Relaxed structures: LaNi3

A uniaxial stress strained LaNi3 along [1-100]. Positive strain is tensile. The atoms and the rest of the lattice relaxed, so that the only stress is the imposed one.

LaNi3 (R-3m), -2% uniaxial strain along [1-100], relaxed in PBEsol (VASP):
{"group": "C2/m", "cell": {"a": 8.43, "b": 5.017, "c": 8.732, "beta": 109.1}, "sites": [["La", "2a", 0, 0, 0], ["La", "4i", 0.1386, 0, 0.4139], ["Ni", "2d", 0, 0.5, 0.5], ["Ni", "4i", 0.0819, 0.5, 0.2446], ["Ni", "4i", 0.1636, 0.5, 0.0028], ["Ni", "8j", 0.1687, 0.2512, 0.759]]}

LaNi3 (R-3m), -1% uniaxial strain along [1-100], relaxed in PBEsol (VASP):
{"group": "C2/m", "cell": {"a": 8.516, "b": 4.991, "c": 8.715, "beta": 109.17}, "sites": [["La", "2a", 0, 0, 0], ["La", "4i", 0.1384, 0, 0.4142], ["Ni", "2d", 0, 0.5, 0.5], ["Ni", "4i", 0.081, 0.5, 0.2436], ["Ni", "4i", 0.1655, 0.5, 0.0029], ["Ni", "8j", 0.1688, 0.2511, 0.7583]]}

LaNi3 (R-3m), +1% uniaxial strain along [1-100], relaxed in PBEsol (VASP):
{"group": "C2/m", "cell": {"a": 8.688, "b": 4.942, "c": 8.683, "beta": 109.32}, "sites": [["La", "2a", 0, 0, 0], ["La", "4i", 0.1379, 0, 0.4148], ["Ni", "2d", 0, 0.5, 0.5], ["Ni", "4i", 0.0792, 0.5, 0.2412], ["Ni", "4i", 0.17, 0.5, 0.0029], ["Ni", "8j", 0.1689, 0.251, 0.7568]]}

LaNi3 (R-3m), +2% uniaxial strain along [1-100], relaxed in PBEsol (VASP):
{"group": "C2/m", "cell": {"a": 8.774, "b": 4.919, "c": 8.669, "beta": 109.39}, "sites": [["La", "2a", 0, 0, 0], ["La", "4i", 0.1377, 0, 0.415], ["Ni", "2d", 0, 0.5, 0.5], ["Ni", "4i", 0.0784, 0.5, 0.2397], ["Ni", "4i", 0.173, 0.5, 0.0029], ["Ni", "8j", 0.1688, 0.2509, 0.756]]}

LaNi3 (R-3m), +2% uniaxial strain along [1-100], other dimensions held, relaxed in PBEsol (VASP):
{"group": "C2/m", "cell": {"a": 8.774, "b": 4.966, "c": 8.718, "beta": 109.6}, "sites": [["La", "2a", 0, 0, 0], ["La", "4i", 0.1377, 0, 0.4148], ["Ni", "2d", 0, 0.5, 0.5], ["Ni", "4i", 0.079, 0.5, 0.2405], ["Ni", "4i", 0.1712, 0.5, 0.003], ["Ni", "8j", 0.1688, 0.2513, 0.7568]]}
